Relaxed structures: W4GeSi7

Biaxial strain was applied to W4GeSi7 in the (001) plane. Positive strain is tensile. Indices refer to the conventional cell of the ordered crystal (Pm). On the tetragonal axes of the simpler crystal in which Si and Ge aren't told apart, (001) is of the type {112}. The atoms and the rest of the lattice relaxed, so that the only stress is the imposed one.

W4GeSi7 (Pm), -1.6% biaxial strain in the (001) plane, relaxed in PBE (VASP):
{"group": "Pm", "cell": {"a": 4.501, "b": 4.517, "c": 7.992, "beta": 90.11}, "sites": [["Ge", "1b", 0.2491, 0.5, 0.4161], ["Si", "1a", 0.0037, 0, 0.668], ["Si", "1a", 0.4999, 0, 0.833], ["Si", "1a", 0.5003, 0, 0.1671], ["Si", "1a", 0.9938, 0, 0.3305], ["Si", "1b", 0.2497, 0.5, 0.0787], ["Si", "1b", 0.7475, 0.5, 0.5875], ["Si", "1b", 0.7511, 0.5, 0.9184], ["W", "1a", 0.0001, 0, 0.0002], ["W", "1a", 0.506, 0, 0.5019], ["W", "1b", 0.2504, 0.5, 0.7526], ["W", "1b", 0.7486, 0.5, 0.2461]]}

W4GeSi7 (Pm), -0.8% biaxial strain in the (001) plane, relaxed in PBE (VASP):
{"group": "Pm", "cell": {"a": 4.537, "b": 4.553, "c": 7.966, "beta": 90.16}, "sites": [["Ge", "1b", 0.2495, 0.5, 0.416], ["Si", "1a", 0.004, 0, 0.668], ["Si", "1a", 0.4994, 0, 0.833], ["Si", "1a", 0.5009, 0, 0.1671], ["Si", "1a", 0.9933, 0, 0.3306], ["Si", "1b", 0.2493, 0.5, 0.0788], ["Si", "1b", 0.747, 0.5, 0.5873], ["Si", "1b", 0.7516, 0.5, 0.9183], ["W", "1a", 0.0001, 0, 0.0002], ["W", "1a", 0.506, 0, 0.5019], ["W", "1b", 0.2503, 0.5, 0.7526], ["W", "1b", 0.7486, 0.5, 0.2463]]}

W4GeSi7 (Pm), +0.8% biaxial strain in the (001) plane, relaxed in PBE (VASP):
{"group": "Pm", "cell": {"a": 4.611, "b": 4.627, "c": 7.92, "beta": 90.24}, "sites": [["Ge", "1b", 0.2503, 0.5, 0.4158], ["Si", "1a", 0.005, 0, 0.668], ["Si", "1a", 0.4984, 0, 0.8331], ["Si", "1a", 0.502, 0, 0.1671], ["Si", "1a", 0.9922, 0, 0.3309], ["Si", "1b", 0.2483, 0.5, 0.0788], ["Si", "1b", 0.746, 0.5, 0.5869], ["Si", "1b", 0.7526, 0.5, 0.9182], ["W", "1a", 0.0002, 0, 0.0002], ["W", "1a", 0.5062, 0, 0.5018], ["W", "1b", 0.2503, 0.5, 0.7527], ["W", "1b", 0.7485, 0.5, 0.2467]]}

W4GeSi7 (Pm), +1.6% biaxial strain in the (001) plane, relaxed in PBE (VASP):
{"group": "Pm", "cell": {"a": 4.647, "b": 4.664, "c": 7.9, "beta": 90.27}, "sites": [["Ge", "1b", 0.2506, 0.5, 0.4157], ["Si", "1a", 0.0054, 0, 0.668], ["Si", "1a", 0.4979, 0, 0.8332], ["Si", "1a", 0.5026, 0, 0.1671], ["Si", "1a", 0.9916, 0, 0.331], ["Si", "1b", 0.2478, 0.5, 0.0788], ["Si", "1b", 0.7455, 0.5, 0.5868], ["Si", "1b", 0.7531, 0.5, 0.9181], ["W", "1a", 0.0002, 0, 0.0002], ["W", "1a", 0.5064, 0, 0.5018], ["W", "1b", 0.2502, 0.5, 0.7527], ["W", "1b", 0.7485, 0.5, 0.2468]]}

W4GeSi7 (Pm), +1.6% biaxial strain in the (001) plane, other dimensions held, relaxed in PBE (VASP):
{"group": "Pm", "cell": {"a": 4.647, "b": 4.664, "c": 7.942, "beta": 90.2}, "sites": [["Ge", "1b", 0.2507, 0.5, 0.4158], ["Si", "1a", 0.0056, 0, 0.6681], ["Si", "1a", 0.4979, 0, 0.833], ["Si", "1a", 0.5026, 0, 0.1672], ["Si", "1a", 0.9914, 0, 0.3307], ["Si", "1b", 0.2478, 0.5, 0.0786], ["Si", "1b", 0.7454, 0.5, 0.5868], ["Si", "1b", 0.7532, 0.5, 0.9183], ["W", "1a", 0.0002, 0, 0.0002], ["W", "1a", 0.5065, 0, 0.5018], ["W", "1b", 0.2502, 0.5, 0.7527], ["W", "1b", 0.7485, 0.5, 0.2467]]}
